Tetragonal Ca2MgPbGe2 from first principles

Ca2MgPbGe2 was derived from CaMgGe (F-43m; itself made from Mg2Si by substitution) by replacing 50% of the Mg by Pb in an ordered pattern, then rearranging the Pb and Ca atoms into a pattern of space group P-4m2.

Method
We optimised the atoms and lattice with plane-wave PBE in our DFT code, keeping the symmetry. For comparison we relaxed it with the machine-learned potential MACE-MPA-0 and revPBE (VASP).

Computing times, on virtual CPUs of a shared Intel Xeon (Granite Rapids) server
Method | k-points | One run
PBE (our DFT code) | 8×8×6 | 46 s on 1 CPU
revPBE (VASP) | 8×8×6 | not given
r2SCAN (our DFT code) | 8×8×6 | 1.9 min on 1 CPU
MACE-MPA-0 | n/a | under 1 s on 1 CPU
One run is the wall time to compute the 6-atom cell from scratch, at fixed geometry with those k-points, plus any analysis of its bands, orbitals and charges, which differs between methods.

The density of states is a broadened average over interpolated bands, and can be 20% or more from the value at the Fermi level itself. The orbitals' densities at the program's own Fermi level add up to more than the PBE density of states. Two such values in three are over 10% too low, and some by half.

Structure
The crystal is tetragonal (P-4m2). Its primitive cell in POSCAR format:
Ca2MgPbGe2
1.0
0 -3.5689 3.5689
0 3.5689 3.5689
-6.8155 0 0
Ca Mg Pb Ge
2 1 1 2
Direct
0.5 0 0.25
0 0.5 0.25
0 0.5 0.75
0.5 0 0.75
0 0 0.9922
0.5 0.5 0.5078

Properties
Formation energy (eV/atom): PBE gives −0.277, MACE-MPA-0 gives −0.251, revPBE gives −0.265
Volume per atom (Å³): PBE gives 28.94, MACE-MPA-0 gives 28.12, revPBE gives 29.81
Bulk modulus (GPa): PBE gives 36, MACE-MPA-0 gives 36
Density of states at E_F (states/eV per atom): PBE gives 0.20, revPBE gives 0.19
Shear modulus (GPa): PBE gives 12, MACE-MPA-0 gives 7
Highest phonon at Γ (cm⁻¹): PBE gives 226, MACE-MPA-0 gives 228

It has no band gap in PBE.

Stability
At 0 K, PBE finds no imaginary vibration at the zone centre.